Relaxed structures: Li3As

Films of Li3As with (0001) faces were cut to different thicknesses. Each has the bulk's composition, and bare surfaces. The in-plane lattice was held at the bulk's, and all atoms relaxed.

Li3As (P63/mmc), relaxed in PBEsol+D3(BJ) (SIESTA):
{"group": "P6_3/mmc", "cell": {"a": 4.267, "c": 7.588}, "sites": [["As", "2c", "1/3", "2/3", 0.25], ["Li", "2b", 0, 0, 0.25], ["Li", "4f", "1/3", "2/3", 0.5847]]}

The (0001) surface of Li3As (P63/mmc), 3.9 Å film, relaxed in PBEsol (GPAW):
4
Lattice="4.3572 0 0 -2.1786 3.7735 0 0 0 15.5735" pbc="T T F"
Li 2.179 1.258 6.561
Li 0 0 7.787
As 0 2.516 7.787
Li 2.179 1.258 9.013

The (0001) surface of Li3As (P63/mmc), 3.9 Å film, relaxed in r2SCAN (GPAW):
4
Lattice="4.3705 0 0 -2.1853 3.785 0 0 0 15.5735" pbc="T T F"
Li 2.185 1.262 6.562
Li 0 0 7.787
As 0 2.523 7.787
Li 2.185 1.262 9.011

The (0001) surface of Li3As (P63/mmc), 3.9 Å film, relaxed in PBEsol+D3(BJ) (SIESTA):
4
Lattice="4.2665 0 0 -2.1332 3.6949 0 0 0 15.5735" pbc="T T F"
Li 2.133 1.232 6.544
Li 0 0 7.787
As 0 2.463 7.787
Li 2.133 1.232 9.03

The (0001) surface of Li3As (P63/mmc), 7.8 Å film, relaxed in PBEsol (GPAW):
8
Lattice="4.3572 0 0 -2.1786 3.7735 0 0 0 19.4626" pbc="T T F"
Li 2.179 1.258 6.613
As 0 2.516 7.725
Li 0 0 7.877
Li 2.179 1.258 9.122
Li 0 2.516 10.34
Li 0 0 11.586
As 2.179 1.258 11.737
Li 0 2.516 12.849

The (0001) surface of Li3As (P63/mmc), 7.8 Å film, relaxed in r2SCAN (GPAW):
8
Lattice="4.3705 0 0 -2.1853 3.785 0 0 0 19.4626" pbc="T T F"
Li 2.185 1.262 6.618
As 0 2.523 7.726
Li 0 0 7.83
Li 2.185 1.262 9.123
Li 0 2.523 10.339
Li 0 0 11.632
As 2.185 1.262 11.737
Li 0 2.523 12.844

The (0001) surface of Li3As (P63/mmc), 7.8 Å film, relaxed in PBEsol+D3(BJ) (SIESTA):
8
Lattice="4.2665 0 0 -2.1332 3.6949 0 0 0 19.4626" pbc="T T F"
Li 2.133 1.232 6.637
As 0 2.463 7.763
Li 0 0 7.997
Li 2.133 1.232 9.131
Li 0 2.463 10.332
Li 0 0 11.466
As 2.133 1.232 11.7
Li 0 2.463 12.825

The (0001) surface of Li3As (P63/mmc), 11.7 Å film, relaxed in PBEsol (GPAW):
12
Lattice="4.3572 0 0 -2.1786 3.7735 0 0 0 23.3517" pbc="T T F"
Li 2.179 1.258 6.606
As 0 2.516 7.731
Li 0 0 7.874
Li 2.179 1.258 9.101
Li 0 2.516 10.376
Li 0 0 11.676
As 2.179 1.258 11.676
Li 0 2.516 12.976
Li 2.179 1.258 14.251
Li 0 0 15.478
As 0 2.516 15.621
Li 2.179 1.258 16.746

The (0001) surface of Li3As (P63/mmc), 11.7 Å film, relaxed in r2SCAN (GPAW):
12
Lattice="4.3705 0 0 -2.1853 3.785 0 0 0 23.3517" pbc="T T F"
Li 2.185 1.262 6.608
As 0 2.523 7.728
Li 0 0 7.821
Li 2.185 1.262 9.1
Li 0 2.523 10.375
Li 0 0 11.676
As 2.185 1.262 11.676
Li 0 2.523 12.977
Li 2.185 1.262 14.252
Li 0 0 15.531
As 0 2.523 15.624
Li 2.185 1.262 16.744

The (0001) surface of Li3As (P63/mmc), 11.7 Å film, relaxed in PBEsol+D3(BJ) (SIESTA):
12
Lattice="4.2665 0 0 -2.1332 3.6949 0 0 0 23.3517" pbc="T T F"
Li 2.133 1.232 6.679
As 0 2.463 7.818
Li 0 0 8.053
Li 2.133 1.232 9.152
Li 0 2.463 10.405
Li 0 0 11.676
As 2.133 1.232 11.676
Li 0 2.463 12.946
Li 2.133 1.232 14.199
Li 0 0 15.298
As 0 2.463 15.533
Li 2.133 1.232 16.673

The (0001) surface of Li3As (P63/mmc), 15.6 Å film, relaxed in PBEsol (GPAW):
16
Lattice="4.3572 0 0 -2.1786 3.7735 0 0 0 27.2408" pbc="T T F"
Li 2.179 1.258 6.606
As 0 2.516 7.731
Li 0 0 7.874
Li 2.179 1.258 9.104
Li 0 2.516 10.372
Li 0 0 11.673
As 2.179 1.258 11.682
Li 0 2.516 12.957
Li 2.179 1.258 14.284
Li 0 0 15.568
As 0 2.516 15.559
Li 2.179 1.258 16.868
Li 0 2.516 18.137
Li 0 0 19.367
As 2.179 1.258 19.51
Li 0 2.516 20.634

The (0001) surface of Li3As (P63/mmc), 15.6 Å film, relaxed in r2SCAN (GPAW):
16
Lattice="4.3705 0 0 -2.1853 3.785 0 0 0 27.2408" pbc="T T F"
Li 2.185 1.262 6.606
As 0 2.523 7.728
Li 0 0 7.821
Li 2.185 1.262 9.103
Li 0 2.523 10.374
Li 0 0 11.669
As 2.185 1.262 11.68
Li 0 2.523 12.959
Li 2.185 1.262 14.282
Li 0 0 15.572
As 0 2.523 15.561
Li 2.185 1.262 16.867
Li 0 2.523 18.138
Li 0 0 19.42
As 2.185 1.262 19.513
Li 0 2.523 20.635

The (0001) surface of Li3As (P63/mmc), 15.6 Å film, relaxed in PBEsol+D3(BJ) (SIESTA):
16
Lattice="4.2665 0 0 -2.1332 3.6949 0 0 0 27.2408" pbc="T T F"
Li 2.133 1.232 6.727
As 0 2.463 7.865
Li 0 0 8.098
Li 2.133 1.232 9.201
Li 0 2.463 10.448
Li 0 0 11.716
As 2.133 1.232 11.726
Li 0 2.463 12.973
Li 2.133 1.232 14.268
Li 0 0 15.524
As 0 2.463 15.514
Li 2.133 1.232 16.793
Li 0 2.463 18.04
Li 0 0 19.142
As 2.133 1.232 19.376
Li 0 2.463 20.514
